Relaxed structures: Zn2AlGa3O8

In Zn2AlGa3O8, every Al atom was replaced by Sc or In. Each began in the structure of Zn2AlGa3O8, and the atoms and the lattice relaxed within its symmetry.

Zn2AlGa3O8 (R-3m), relaxed in LDA (GPAW):
{"group": "R-3m", "cell": {"a": 5.833, "c": 14.173}, "sites": [["Al", "3a", 0, 0, 0], ["Ga", "9d", 0, 0.5, 0.5], ["O", "6c", 0, 0, 0.2399], ["O", "18h", 0.0335, 0.5167, 0.75], ["Zn", "6c", 0, 0, 0.376]]}

Zn2AlGa3O8 (R-3m), relaxed in r2SCAN+D3(BJ)-ATM (our DFT code):
{"group": "R-3m", "cell": {"a": 5.851, "c": 14.215}, "sites": [["Al", "3a", 0, 0, 0], ["Ga", "9d", 0, 0.5, 0.5], ["O", "6c", 0, 0, 0.2383], ["O", "18h", 0.0361, 0.518, 0.7509], ["Zn", "6c", 0, 0, 0.3758]]}

Zn2ScGa3O8 (R-3m), relaxed in r2SCAN (our DFT code):
{"group": "R-3m", "cell": {"a": 5.933, "c": 14.751}, "sites": [["Ga", "9e", 0, 0.5, 0], ["O", "6c", 0, 0, 0.2611], ["O", "18h", 0.0241, 0.512, 0.258], ["Sc", "3b", 0, 0, 0.5], ["Zn", "6c", 0, 0, 0.1234]]}

Zn2ScGa3O8 (R-3m), relaxed in PBEsol (our DFT code):
{"group": "R-3m", "cell": {"a": 5.94, "c": 14.725}, "sites": [["Ga", "9e", 0, 0.5, 0], ["O", "6c", 0, 0, 0.2609], ["O", "18h", 0.0238, 0.5119, 0.2575], ["Sc", "3b", 0, 0, 0.5], ["Zn", "6c", 0, 0, 0.1232]]}

Zn2InGa3O8 (R-3m), relaxed in LDA (GPAW):
{"group": "R-3m", "cell": {"a": 5.913, "c": 14.805}, "sites": [["Ga", "9e", 0, 0.5, 0], ["In", "3b", 0, 0, 0.5], ["O", "6c", 0, 0, 0.2594], ["O", "18h", 0.0181, 0.509, 0.2589], ["Zn", "6c", 0, 0, 0.1242]]}

Zn2InGa3O8 (R-3m), relaxed in r2SCAN+D3(BJ)-ATM (our DFT code):
{"group": "R-3m", "cell": {"a": 5.934, "c": 14.933}, "sites": [["Ga", "9e", 0, 0.5, 0], ["In", "3b", 0, 0, 0.5], ["O", "6c", 0, 0, 0.2602], ["O", "18h", 0.0208, 0.5104, 0.2603], ["Zn", "6c", 0, 0, 0.1241]]}

Zn2ScGa3O8 (R-3m), held on the lattice of Zn2AlGa3O8, relaxed in r2SCAN (our DFT code):
{"group": "R-3m", "cell": {"a": 5.862, "c": 14.243}, "sites": [["Ga", "9d", 0, 0.5, 0.5], ["O", "6c", 0, 0, 0.2399], ["O", "18h", 0.0219, 0.5109, 0.7579], ["Sc", "3a", 0, 0, 0], ["Zn", "6c", 0, 0, 0.3772]]}

Zn2ScGa3O8 (R-3m), held on the lattice of Zn2AlGa3O8, relaxed in PBEsol (our DFT code):
{"group": "R-3m", "cell": {"a": 5.87, "c": 14.264}, "sites": [["Ga", "9d", 0, 0.5, 0.5], ["O", "6c", 0, 0, 0.24], ["O", "18h", 0.0217, 0.5108, 0.7574], ["Sc", "3a", 0, 0, 0], ["Zn", "6c", 0, 0, 0.3772]]}
